Relaxed structures: HgTe

In HgTe, a fraction x of the Te atoms was replaced by S. Every composition used one cell of 8 atoms with 4 of these sites, and the atoms and the lattice relaxed.

HgTe (F-43m), relaxed in SOGGA11 (VASP):
{"group": "F-43m", "cell": {"a": 6.773}, "sites": [["Hg", "4a", 0, 0, 0], ["Te", "4c", 0.25, 0.25, 0.25]]}

HgTe (F-43m), relaxed in WC (SIESTA):
{"group": "F-43m", "cell": {"a": 6.459}, "sites": [["Hg", "4a", 0, 0, 0], ["Te", "4c", 0.25, 0.25, 0.25]]}

Hg4Te3S (P-43m), relaxed in SOGGA11 (VASP):
{"group": "P-43m", "cell": {"a": 6.613}, "sites": [["Hg", "4e", 0.2375, 0.2375, 0.7625], ["S", "1a", 0, 0, 0], ["Te", "3c", 0, 0.5, 0.5]]}

Hg4Te3S (P-43m), relaxed in WC (SIESTA):
{"group": "P-43m", "cell": {"a": 6.307}, "sites": [["Hg", "4e", 0.2354, 0.2354, 0.7646], ["S", "1a", 0, 0, 0], ["Te", "3c", 0, 0.5, 0.5]]}

Hg2TeS (P-4m2), relaxed in PBEsol (VASP):
{"group": "P-4m2", "cell": {"a": 4.391, "c": 6.2}, "sites": [["Hg", "2g", 0, 0.5, 0.2773], ["S", "1c", 0.5, 0.5, 0.5], ["Te", "1a", 0, 0, 0]]}

Hg2TeS (P-4m2), relaxed in SOGGA11 (VASP):
{"group": "P-4m2", "cell": {"a": 4.541, "c": 6.522}, "sites": [["Hg", "2g", 0, 0.5, 0.2737], ["S", "1c", 0.5, 0.5, 0.5], ["Te", "1a", 0, 0, 0]]}

Hg4TeS3 (P-43m), relaxed in SOGGA11 (VASP):
{"group": "P-43m", "cell": {"a": 6.292}, "sites": [["Hg", "4e", 0.2386, 0.2386, 0.2386], ["S", "3d", 0, 0, 0.5], ["Te", "1b", 0.5, 0.5, 0.5]]}

HgS (F-43m), relaxed in SOGGA11 (VASP):
{"group": "F-43m", "cell": {"a": 6.126}, "sites": [["Hg", "4a", 0, 0, 0], ["S", "4c", 0.25, 0.25, 0.25]]}

HgS (F-43m), relaxed in WC (SIESTA):
{"group": "F-43m", "cell": {"a": 5.854}, "sites": [["Hg", "4a", 0, 0, 0], ["S", "4c", 0.25, 0.25, 0.25]]}
